Relaxed structures: BiSb3Se2Te4

In BiSb3Se2Te4, every Bi atom was replaced by Ga or In. Each began in the structure of BiSb3Se2Te4, and the atoms and the lattice relaxed within its symmetry.

InSb3Se2Te4 (Cm), held on the lattice of BiSb3Se2Te4, relaxed in PBEsol (VASP):
{"group": "Cm", "cell": {"a": 20.081, "b": 4.207, "c": 7.275, "beta": 96.29}, "sites": [["In", "2a", 0.1049, 0, 0.6693], ["Sb", "2a", 0.0897, 0.5, 0.183], ["Sb", "2a", 0.4072, 0.5, 0.3048], ["Sb", "2a", 0.4082, 0, 0.8227], ["Se", "2a", 0.1671, 0, 0.359], ["Se", "2a", 0.4988, 0.5, 0.0068], ["Te", "2a", 0.0052, 0.5, 0.5229], ["Te", "2a", 0.1774, 0.5, 0.8817], ["Te", "2a", 0.3187, 0, 0.1275], ["Te", "2a", 0.3229, 0.5, 0.6222]]}
